Relaxed structures: HfNbN2

The Nb and Hf atoms of HfNbN2 were arranged in different patterns on the sites that they share. All patterns used one cell of 16 atoms with 8 of these sites, and the atoms and the lattice relaxed.

HfNbN2 (Pmma), relaxed in PBE:
{"group": "Pmma", "cell": {"a": 5.512, "b": 3.071, "c": 5.318}, "sites": [["Hf", "2e", 0.25, 0, 0.3321], ["N", "2a", 0, 0, 0], ["N", "2d", 0, 0.5, 0.5], ["Nb", "2f", 0.25, 0.5, 0.8352]]}
